Magnetic moments of Ca2FeCoO5 (Cc)

The starting structure is that of Sr2MnGaO5 (Ima2), with Ga replaced by Fe, Sr replaced by Ca, and Mn replaced by Co.

Method
VASP relaxed the atoms and the lattice in PBE+U, with PBE PAW potentials (O, Ca_pv, Fe_pv, Co), a 520 eV cutoff, Gaussian smearing of 0.05 eV, U = 5.3 eV on Fe d, U = 3.32 eV on Co d and 4×4×4 k-points along the computed cell's own vectors. r2SCAN was run once at that geometry, with no U, from the same starting spins. The spins are collinear and spin–orbit coupling is left out, so no moment has an orbital part. An atom's moment is the part within a sphere round it, so the atoms' moments needn't add up to the cell's. In a test, such moments on V to Ni lay typically 0.2 to 0.4 μB from measured ordered moments. In a test, a search of spin orders like the one below ended with antiparallel spins for three in four known antiferromagnets, and with parallel ones for seven in eight ferromagnets.

Computing times, on virtual CPUs of a shared Intel Xeon server
Method | k-points | Work | Runs | Total CPU time
PBE+U (VASP) | 4×4×4 | 1 cell of 18 atoms, relaxed | 23 | 19 h
r2SCAN (VASP) | 4×4×4 | 1 cell of 18 atoms, fixed geometry | 1 | 68 min
A total includes any relaxation, mostly from another method's geometry, and further runs for band edges, spin states, other properties or references, whose cells and meshes can differ.

The PBE+U formation energy is against the pure elements, each relaxed by the same method but with no U on Fe or Co. It includes the fitted corrections of Wang et al. (2021) that the Materials Project uses: −0.687 eV for each O, −2.256 eV for each Fe and −1.638 eV for each Co. In a test on known compounds, such values lay typically 0.05 eV per atom from measured enthalpies, and over 0.18 in one case of ten. It doesn't show whether the crystal is stable against other compounds.

Structure
The crystal is monoclinic (Cc). Its 18-atom cell in fractional coordinates:
a, b, c = 5.366, 5.614, 8.46 Å; α, β, γ = 70.62°, 71.47°, 90°
O 0.1873 0.2152 0.7157
O 0.8956 0.7888 0.2802
O 0.3956 0.431 0.2802
O 0.6873 0.5691 0.7157
O 0.237 0.2219 0.0297
O 0.2747 0.7419 0.9718
O 0.7747 0.7863 0.9718
O 0.737 0.2484 0.0297
O 0.3515 0.8677 0.4994
O 0.8515 0.133 0.4994
Ca 0.5987 0.1382 0.7845
Ca 0.3917 0.8654 0.2146
Ca 0.8917 0.42 0.2146
Ca 0.0987 0.5773 0.7845
Fe 0.2086 0.1832 0.4999
Fe 0.7086 0.8169 0.4999
Co 0.0078 0.9965 0.0042
Co 0.5078 0.4993 0.0042

Spin moments in μB, in the same order of atoms:
PBE+U: 0.20 −0.08 0.08 −0.20 0.11 −0.11 0.11 −0.11 0.00 0.00 −0.01 0.01 −0.01 0.01 4.15 −4.15 2.95 −2.95
r2SCAN: 0.25 −0.11 0.11 −0.25 0.13 −0.13 0.13 −0.13 0.00 0.00 −0.01 0.01 −0.01 0.01 3.90 −3.90 2.88 −2.88

Results
Property | Method and value
Net spin moment of the 18-atom cell | PBE+U gives 0.00 μB, r2SCAN gives 0.00 μB
Formation energy | PBE+U gives −2.337 eV/atom
Volume | PBE+U gives 12.58 Å³ per atom

In PBE+U the state given has antiparallel spins that cancel, and a gap at the computed k-points. Its spins started with sizes of 5 μB on Fe and 4 μB on Co. The crystal was first relaxed from a start with parallel spins, and two other patterns of signs were then tried at that geometry. The lower lay 36 meV per atom of Co or Fe below the first state, so it was relaxed in its turn and is the one given. The first had parallel spins, with a net moment of 14.00 μB for this cell. An order that wasn't tried may lie lower. The same was done from low starting moments on Co, which ended 45 meV per atom higher, with no moment on Co. The relaxation kept the symmetry of the atoms and their starting spins. Any distortions of under 0.02 Å were then averaged out. The crystal started in the space group Ima2 and ended in Cc. That change may belong to this one state at 0 K, and need not be seen in a sample.